Relaxed structures: NaLiAl2O4

Films of NaLiAl2O4 with (010) faces were cut to different thicknesses. Each has the bulk's composition, and bare surfaces. Indices refer to the conventional cell of the ordered crystal (C2/m). On the hexagonal axes of the simpler crystal in which Li and Na aren't told apart, (010) is of the type {11-20}. The in-plane lattice was held at the bulk's, and all atoms relaxed.

The (010) surface of NaLiAl2O4 (C2/m), 4.3 Å film, relaxed in PBEsol (VASP):
24
Lattice="4.9366 -0.0007 0 -1.5898 10.1054 0 0 0 15.8468" pbc="T T F"
Na -0.795 5.053 6.152
O 4.365 1.662 6.469
O 2.359 3.513 6.511
O 0.988 6.592 6.511
O -1.018 8.442 6.469
Li 2.468 0 6.613
Al 0.909 2.563 6.693
Al 2.438 7.542 6.693
Na 0 0 7.923
O 1.836 1.395 7.923
Al 3.384 2.603 7.923
O 0.04 3.679 7.923
Li 1.673 5.052 7.923
O 3.306 6.425 7.923
Al -0.038 7.502 7.923
O 1.511 8.71 7.923
Li 2.468 0 9.233
Al 0.909 2.563 9.154
Al 2.438 7.542 9.154
O 2.359 3.513 9.336
O 0.988 6.592 9.336
O 4.365 1.662 9.377
O -1.018 8.442 9.377
Na -0.795 5.053 9.695

The (010) surface of NaLiAl2O4 (C2/m), 5.7 Å film, relaxed in PBEsol (VASP):
32
Lattice="4.9366 -0.0007 0 -1.5898 10.1054 0 0 0 17.2701" pbc="T T F"
Na -0.795 5.053 6.127
O 4.599 1.882 6.19
O -1.252 8.223 6.19
Li 2.468 0 6.288
O 2.461 3.731 6.732
O 0.886 6.374 6.732
Al 1.071 2.668 6.873
Al 2.276 7.436 6.873
O 2.046 1.335 7.507
Al 3.528 2.457 7.518
Al -0.182 7.647 7.518
O 1.301 8.77 7.507
Na 0 0 7.606
O 0.061 3.544 8.122
Li 1.673 5.052 8.112
O 3.286 6.561 8.122
O 4.081 1.508 9.148
O -0.734 8.597 9.148
Li 2.468 0 9.158
Na -0.795 5.053 9.665
Al 0.613 2.595 9.753
O 2.096 3.717 9.764
O 1.251 6.387 9.764
Al 2.733 7.51 9.753
Al 3.071 2.384 10.397
Al 0.276 7.721 10.397
O 1.681 1.321 10.538
O 1.666 8.784 10.538
Li 1.673 5.052 10.983
Na 0 0 11.144
O -0.458 3.17 11.08
O 3.804 6.935 11.08

The (010) surface of NaLiAl2O4 (C2/m), 7.1 Å film, relaxed in PBEsol (VASP):
40
Lattice="4.9366 -0.0007 0 -1.5898 10.1054 0 0 0 18.6935" pbc="T T F"
Na -0.795 5.053 6.09
O 4.366 1.667 6.439
O -1.019 8.438 6.439
O 2.361 3.54 6.518
O 0.986 6.564 6.518
Li 2.468 0 6.656
Al 0.927 2.538 6.747
Al 2.42 7.566 6.747
Li 1.673 5.052 7.722
Na 0 0 7.837
Al 3.389 2.566 7.823
Al -0.042 7.539 7.823
O 1.821 1.407 7.897
O 0.084 3.612 7.939
O 3.263 6.492 7.939
O 1.526 8.697 7.897
Li 2.468 0 9.347
O 4.236 1.581 9.347
Al 0.903 2.572 9.347
O 2.507 3.482 9.347
Na -0.795 5.053 9.347
O 0.84 6.623 9.347
Al 2.444 7.533 9.347
O -0.889 8.523 9.347
O 1.821 1.407 10.797
O 0.084 3.612 10.754
O 3.263 6.492 10.754
O 1.526 8.697 10.797
Na 0 0 10.857
Al 3.389 2.566 10.87
Al -0.042 7.539 10.87
Li 1.673 5.052 10.971
Al 0.927 2.538 11.946
Al 2.42 7.566 11.946
Li 2.468 0 12.038
O 2.361 3.54 12.176
O 0.986 6.564 12.176
O 4.366 1.667 12.255
O -1.019 8.438 12.255
Na -0.795 5.053 12.603
